Relaxed structures: BaCuSi

In BaCuSi, every Cu atom was replaced by Zn or Ga. Each began in the structure of BaCuSi, and the atoms and the lattice relaxed within its symmetry.

BaCuSi (P-6m2), relaxed in SG4 (VASP):
{"group": "P-6m2", "cell": {"a": 4.114, "c": 4.935}, "sites": [["Ba", "1a", 0, 0, 0], ["Cu", "1d", "1/3", "2/3", 0.5], ["Si", "1f", "2/3", "1/3", 0.5]]}

BaCuSi (P-6m2), relaxed in optB88-vdW (VASP):
{"group": "P-6m2", "cell": {"a": 4.186, "c": 4.983}, "sites": [["Ba", "1a", 0, 0, 0], ["Cu", "1d", "1/3", "2/3", 0.5], ["Si", "1f", "2/3", "1/3", 0.5]]}

BaCuSi (P-6m2), relaxed in r2SCAN+D3(BJ) (our DFT code):
{"group": "P-6m2", "cell": {"a": 4.127, "c": 5.009}, "sites": [["Ba", "1a", 0, 0, 0], ["Cu", "1d", "1/3", "2/3", 0.5], ["Si", "1f", "2/3", "1/3", 0.5]]}

BaCuSi (P-6m2), relaxed in HSE12 (our DFT code):
{"group": "P-6m2", "cell": {"a": 4.195, "c": 5.016}, "sites": [["Ba", "1a", 0, 0, 0], ["Cu", "1d", "1/3", "2/3", 0.5], ["Si", "1f", "2/3", "1/3", 0.5]]}

BaZnSi (P-6m2), relaxed in PBEsol (our DFT code):
{"group": "P-6m2", "cell": {"a": 4.287, "c": 4.836}, "sites": [["Ba", "1a", 0, 0, 0], ["Si", "1f", "2/3", "1/3", 0.5], ["Zn", "1d", "1/3", "2/3", 0.5]]}

BaZnSi (P-6m2), relaxed in SG4 (VASP):
{"group": "P-6m2", "cell": {"a": 4.288, "c": 4.827}, "sites": [["Ba", "1a", 0, 0, 0], ["Si", "1f", "2/3", "1/3", 0.5], ["Zn", "1d", "1/3", "2/3", 0.5]]}

BaZnSi (P-6m2), relaxed in optB88-vdW (VASP):
{"group": "P-6m2", "cell": {"a": 4.361, "c": 4.876}, "sites": [["Ba", "1a", 0, 0, 0], ["Si", "1f", "2/3", "1/3", 0.5], ["Zn", "1d", "1/3", "2/3", 0.5]]}

BaZnSi (P-6m2), relaxed in r2SCAN+D3(BJ) (our DFT code):
{"group": "P-6m2", "cell": {"a": 4.313, "c": 4.885}, "sites": [["Ba", "1a", 0, 0, 0], ["Si", "1f", "2/3", "1/3", 0.5], ["Zn", "1d", "1/3", "2/3", 0.5]]}

BaZnSi (P-6m2), relaxed in HSE06 (our DFT code):
{"group": "P-6m2", "cell": {"a": 4.37, "c": 4.899}, "sites": [["Ba", "1a", 0, 0, 0], ["Si", "1f", "2/3", "1/3", 0.5], ["Zn", "1d", "1/3", "2/3", 0.5]]}

BaZnSi (P-6m2), relaxed in HSE12 (our DFT code):
{"group": "P-6m2", "cell": {"a": 4.37, "c": 4.893}, "sites": [["Ba", "1a", 0, 0, 0], ["Si", "1f", "2/3", "1/3", 0.5], ["Zn", "1d", "1/3", "2/3", 0.5]]}

BaGaSi (P-6m2), relaxed in r2SCAN (our DFT code):
{"group": "P-6m2", "cell": {"a": 4.233, "c": 5.169}, "sites": [["Ba", "1a", 0, 0, 0], ["Ga", "1d", "1/3", "2/3", 0.5], ["Si", "1f", "2/3", "1/3", 0.5]]}

BaGaSi (P-6m2), relaxed in PBEsol (our DFT code):
{"group": "P-6m2", "cell": {"a": 4.21, "c": 5.05}, "sites": [["Ba", "1a", 0, 0, 0], ["Ga", "1d", "1/3", "2/3", 0.5], ["Si", "1f", "2/3", "1/3", 0.5]]}

BaGaSi (P-6m2), relaxed in SG4 (VASP):
{"group": "P-6m2", "cell": {"a": 4.207, "c": 5.033}, "sites": [["Ba", "1a", 0, 0, 0], ["Ga", "1d", "1/3", "2/3", 0.5], ["Si", "1f", "2/3", "1/3", 0.5]]}

BaGaSi (P-6m2), relaxed in optB88-vdW (VASP):
{"group": "P-6m2", "cell": {"a": 4.268, "c": 5.105}, "sites": [["Ba", "1a", 0, 0, 0], ["Ga", "1d", "1/3", "2/3", 0.5], ["Si", "1f", "2/3", "1/3", 0.5]]}

BaGaSi (P-6m2), relaxed in r2SCAN+D3(BJ) (our DFT code):
{"group": "P-6m2", "cell": {"a": 4.213, "c": 5.133}, "sites": [["Ba", "1a", 0, 0, 0], ["Ga", "1d", "1/3", "2/3", 0.5], ["Si", "1f", "2/3", "1/3", 0.5]]}

BaGaSi (P-6m2), relaxed in HSE06 (our DFT code):
{"group": "P-6m2", "cell": {"a": 4.239, "c": 5.154}, "sites": [["Ba", "1a", 0, 0, 0], ["Ga", "1d", "1/3", "2/3", 0.5], ["Si", "1f", "2/3", "1/3", 0.5]]}

BaGaSi (P-6m2), relaxed in HSE12 (our DFT code):
{"group": "P-6m2", "cell": {"a": 4.231, "c": 5.158}, "sites": [["Ba", "1a", 0, 0, 0], ["Ga", "1d", "1/3", "2/3", 0.5], ["Si", "1f", "2/3", "1/3", 0.5]]}

BaGaSi (P-6m2), held on the lattice of BaCuSi, relaxed in r2SCAN (our DFT code):
{"group": "P-6m2", "cell": {"a": 4.154, "c": 5.04}, "sites": [["Ba", "1a", 0, 0, 0], ["Ga", "1d", "1/3", "2/3", 0.5], ["Si", "1f", "2/3", "1/3", 0.5]]}

BaGaSi (P-6m2), held on the lattice of BaCuSi, relaxed in PBEsol (our DFT code):
{"group": "P-6m2", "cell": {"a": 4.11, "c": 4.944}, "sites": [["Ba", "1a", 0, 0, 0], ["Ga", "1d", "1/3", "2/3", 0.5], ["Si", "1f", "2/3", "1/3", 0.5]]}

BaGaSi (P-6m2), held on the lattice of BaCuSi, relaxed in SG4 (VASP):
{"group": "P-6m2", "cell": {"a": 4.114, "c": 4.935}, "sites": [["Ba", "1a", 0, 0, 0], ["Ga", "1d", "1/3", "2/3", 0.5], ["Si", "1f", "2/3", "1/3", 0.5]]}

BaGaSi (P-6m2), held on the lattice of BaCuSi, relaxed in optB88-vdW (VASP):
{"group": "P-6m2", "cell": {"a": 4.186, "c": 4.983}, "sites": [["Ba", "1a", 0, 0, 0], ["Ga", "1d", "1/3", "2/3", 0.5], ["Si", "1f", "2/3", "1/3", 0.5]]}

BaGaSi (P-6m2), held on the lattice of BaCuSi, relaxed in r2SCAN+D3(BJ) (our DFT code):
{"group": "P-6m2", "cell": {"a": 4.126, "c": 5.009}, "sites": [["Ba", "1a", 0, 0, 0], ["Ga", "1d", "1/3", "2/3", 0.5], ["Si", "1f", "2/3", "1/3", 0.5]]}

BaGaSi (P-6m2), held on the lattice of BaCuSi, relaxed in HSE06 (our DFT code):
{"group": "P-6m2", "cell": {"a": 4.191, "c": 5.02}, "sites": [["Ba", "1a", 0, 0, 0], ["Ga", "1d", "1/3", "2/3", 0.5], ["Si", "1f", "2/3", "1/3", 0.5]]}

BaGaSi (P-6m2), held on the lattice of BaCuSi, relaxed in HSE12 (our DFT code):
{"group": "P-6m2", "cell": {"a": 4.195, "c": 5.016}, "sites": [["Ba", "1a", 0, 0, 0], ["Ga", "1d", "1/3", "2/3", 0.5], ["Si", "1f", "2/3", "1/3", 0.5]]}
